Relaxed structures: CdZn2S2Te

In CdZn2S2Te, one S atom in 12 (site 1 of 4) was replaced by P, Cl or Sb. All runs used one cell of 36 atoms, in which the atoms and the lattice relaxed.

P substituting for S (site 1 of 4) in CdZn2S2Te (P3m1), 1 in 12, relaxed in PBEsol (GPAW):
{"group": "P31m", "cell": {"a": 6.947, "c": 20.233}, "sites": [["Cd", "1a", 0, 0, 0.8439], ["Cd", "2b", "1/3", "2/3", 0.8357], ["Cd", "3c", 0, 0.3162, 0.3413], ["P", "1a", 0, 0, 0.9677], ["S", "2b", "1/3", "2/3", 0.9593], ["S", "3c", 0, 0.3294, 0.7907], ["S", "3c", 0, 0.6571, 0.1086], ["S", "3c", 0, 0.6658, 0.6434], ["Te", "1a", 0, 0, 0.261], ["Te", "2b", "1/3", "2/3", 0.2723], ["Te", "3c", 0, 0.3332, 0.476], ["Zn", "1a", 0, 0, 0.0952], ["Zn", "2b", "1/3", "2/3", 0.138], ["Zn", "3c", 0, 0.332, 0.6777], ["Zn", "3c", 0, 0.6643, 0.989], ["Zn", "3c", 0, 0.6671, 0.5304]]}

Cl substituting for S (site 1 of 4) in CdZn2S2Te (P3m1), 1 in 12, relaxed in PBEsol (GPAW):
{"group": "P31m", "cell": {"a": 7.074, "c": 20.103}, "sites": [["Cd", "1a", 0, 0, 0.8263], ["Cd", "2b", "1/3", "2/3", 0.8305], ["Cd", "3c", 0, 0.3303, 0.3388], ["Cl", "1a", 0, 0, 0.9592], ["S", "2b", "1/3", "2/3", 0.9572], ["S", "3c", 0, 0.3345, 0.7883], ["S", "3c", 0, 0.6652, 0.11], ["S", "3c", 0, 0.6667, 0.6418], ["Te", "1a", 0, 0, 0.2696], ["Te", "2b", "1/3", "2/3", 0.2728], ["Te", "3c", 0, 0.3331, 0.4755], ["Zn", "1a", 0, 0, 0.1396], ["Zn", "2b", "1/3", "2/3", 0.1434], ["Zn", "3c", 0, 0.3337, 0.6718], ["Zn", "3c", 0, 0.6281, 0.9965], ["Zn", "3c", 0, 0.6667, 0.5265]]}

Sb substituting for S (site 1 of 4) in CdZn2S2Te (P3m1), 1 in 12, relaxed in PBEsol (GPAW):
{"group": "P31m", "cell": {"a": 7.002, "c": 20.315}, "sites": [["Cd", "1a", 0, 0, 0.8307], ["Cd", "2b", "1/3", "2/3", 0.8353], ["Cd", "3c", 0, 0.3155, 0.3414], ["S", "2b", "1/3", "2/3", 0.9592], ["S", "3c", 0, 0.3371, 0.7876], ["S", "3c", 0, 0.6531, 0.1117], ["S", "3c", 0, 0.6679, 0.6415], ["Sb", "1a", 0, 0, 0.9643], ["Te", "1a", 0, 0, 0.262], ["Te", "2b", "1/3", "2/3", 0.275], ["Te", "3c", 0, 0.3334, 0.4757], ["Zn", "1a", 0, 0, 0.1045], ["Zn", "2b", "1/3", "2/3", 0.1426], ["Zn", "3c", 0, 0.3356, 0.6749], ["Zn", "3c", 0, 0.6404, 0.9933], ["Zn", "3c", 0, 0.6677, 0.5288]]}
